Relaxed structures: TiGePTe2

Biaxial strain was applied to a sheet of TiGePTe2 in its plane. Positive strain is tensile. Only the atoms relaxed in the strained cells.

A sheet of TiGePTe2, relaxed in PBEsol:
5
Lattice="3.5771 0 0 -1.7885 3.0978 0 0 0 19.8006" pbc="T T F"
Te 0 2.065 6.487
Ge 1.789 1.033 8.395
P 0 0 10.091
Ti 0 2.065 11.484
Te 1.789 1.033 13.316

A sheet of TiGePTe2, -2% biaxial strain in its plane, relaxed in PBEsol:
5
Lattice="3.5041 0 0 -1.7521 3.0347 0 0 0 19.8006" pbc="T T F"
Te 0 2.023 6.418
Ge 1.752 1.012 8.411
P 0 0 10.063
Ti 0 2.023 11.509
Te 1.752 1.012 13.371

A sheet of TiGePTe2, -1% biaxial strain in its plane, relaxed in PBEsol:
5
Lattice="3.5399 0 0 -1.7699 3.0656 0 0 0 19.8006" pbc="T T F"
Te 0 2.044 6.457
Ge 1.77 1.022 8.403
P 0 0 10.076
Ti 0 2.044 11.495
Te 1.77 1.022 13.342

A sheet of TiGePTe2, +1% biaxial strain in its plane, relaxed in PBEsol:
5
Lattice="3.6114 0 0 -1.8057 3.1276 0 0 0 19.8006" pbc="T T F"
Te 0 2.085 6.512
Ge 1.806 1.043 8.388
P 0 0 10.104
Ti 0 2.085 11.474
Te 1.806 1.043 13.294

A sheet of TiGePTe2, +2% biaxial strain in its plane, relaxed in PBEsol:
5
Lattice="3.6472 0 0 -1.8236 3.1585 0 0 0 19.8006" pbc="T T F"
Te 0 2.106 6.541
Ge 1.824 1.053 8.382
P 0 0 10.116
Ti 0 2.106 11.463
Te 1.824 1.053 13.27
